Computed properties of In4Al3P6Sb (Cm)

The starting structure is that of InP (F-43m), with 3/7 of the In replaced by Al and 1/7 of the P replaced by Sb in one ordered arrangement.

Method
The geometry is from HSE06 (our DFT code, 420 eV cutoff) under symmetry constraints. Values from r2SCAN (our DFT code) follow a separate relaxation.

Computing times, on virtual CPUs of a shared AMD EPYC server
Method | k-points | One run
HSE06 (our DFT code) | 5×5×2 | 1.9 min on 2 CPUs
r2SCAN (our DFT code) | 6×6×2 | 2 min on 1 CPU
r2SCAN+rVV10 (VASP) | 6×6×2 | not given
DD-RSH-CAM (our DFT code) | 4×4×1 | 96 s on 1 CPU
G0W0@PBEsol (VASP) | 4×4×1 | not given
evGW@r2SCAN (VASP) | 3×3×1 | not given
One run is the wall time to compute the 14-atom cell from scratch, at fixed geometry with those k-points, plus any analysis of its bands, orbitals and charges, which differs between methods. One run of DD-RSH-CAM (our DFT code) leaves out the run for its permittivity. Semilocal runs correct the energies, forces and stresses of HSE06 (our DFT code) for a coarse k-mesh, and a single run's time leaves them out.

Spin-orbit coupling is left out of the properties listed below, though the crystal holds Sb. The formation energy's elemental references include orthorhombic P. The HSE06 k-mesh is coarse, which can put its gap about 0.05 eV off.

Structure
data_In4Al3P6Sb
_symmetry_space_group_name_H-M 'Cm'
_symmetry_Int_Tables_number 8
_cell_length_a 13.554
_cell_length_b 4.109
_cell_length_c 12.339
_cell_angle_alpha 90
_cell_angle_beta 95.95
_cell_angle_gamma 90
loop_
_atom_site_label
_atom_site_fract_x
_atom_site_fract_y
_atom_site_fract_z
Al1 0.0004 0 0.9987
Al2 0.8521 0 0.4529
Al3 0.1404 0 0.5689
P1 0.6804 0 0.4775
P2 0.9708 0 0.6081
P3 0.243 0 0.7364
P4 0.5328 0 0.9046
P5 0.8294 0 0.0224
P6 0.1042 0 0.1666
In1 0.2843 0 0.1277
In2 0.5839 0 0.2856
In3 0.4301 0 0.7181
In4 0.7101 0 0.8489
Sb1 0.3881 0 0.3336

Properties
Band gap (eV): HSE06 gives 1.80, r2SCAN gives 1.49
Formation energy (eV/atom): HSE06 gives −0.441, r2SCAN gives −0.465
Volume per atom (Å³): HSE06 gives 24.41, r2SCAN gives 24.48

In HSE06 the gap is direct. evGW@r2SCAN tends to overestimate gaps. The self-consistent evGW@r2SCAN in the program VASP gives a band gap of 2.00 eV. PBEsol+D3(BJ) in the program GPAW disagrees on the band gap, giving 0.95 eV. The machine-learned potential PET-OMAD-S disagrees on the formation energy, giving −0.298 eV/atom. LMBJ in the program VASP has no result, as it failed a test of convergence. The tight-binding model GFN1-xTB has no result, as it failed a test of convergence.

Stability
At 0 K, HSE06 finds no imaginary vibration at the zone centre.